Relaxed structures: TaNbP2

Biaxial strain was applied to TaNbP2 in the (001) plane. Positive strain is tensile. Indices refer to the conventional cell of the ordered crystal (Imm2). On the tetragonal axes of the simpler crystal in which Nb and Ta aren't told apart, (001) is of the type {001}. The atoms and the rest of the lattice relaxed, so that the only stress is the imposed one.

TaNbP2 (Imm2), +1% biaxial strain in the (001) plane, relaxed in PBEsol (VASP):
{"group": "Imm2", "cell": {"a": 3.34, "b": 3.354, "c": 11.188}, "sites": [["Nb", "2a", 0, 0, 0.4995], ["P", "2a", 0, 0, 0.9178], ["P", "2b", 0, 0.5, 0.1679], ["Ta", "2b", 0, 0.5, 0.7496]]}

TaNbP2 (Imm2), +2% biaxial strain in the (001) plane, relaxed in PBEsol (VASP):
{"group": "Imm2", "cell": {"a": 3.373, "b": 3.387, "c": 11.097}, "sites": [["Nb", "2a", 0, 0, 0.4991], ["P", "2a", 0, 0, 0.9181], ["P", "2b", 0, 0.5, 0.1684], ["Ta", "2b", 0, 0.5, 0.7492]]}

TaNbP2 (Imm2), +3% biaxial strain in the (001) plane, relaxed in PBEsol (VASP):
{"group": "Imm2", "cell": {"a": 3.406, "b": 3.42, "c": 10.996}, "sites": [["Nb", "2a", 0, 0, 0.4988], ["P", "2a", 0, 0, 0.9183], ["P", "2b", 0, 0.5, 0.1688], ["Ta", "2b", 0, 0.5, 0.7488]]}

TaNbP2 (Imm2), +3% biaxial strain in the (001) plane, other dimensions held, relaxed in PBEsol (VASP):
{"group": "Imm2", "cell": {"a": 3.406, "b": 3.42, "c": 11.295}, "sites": [["Nb", "2a", 0, 0, 0.4995], ["P", "2a", 0, 0, 0.9176], ["P", "2b", 0, 0.5, 0.1681], ["Ta", "2b", 0, 0.5, 0.7495]]}
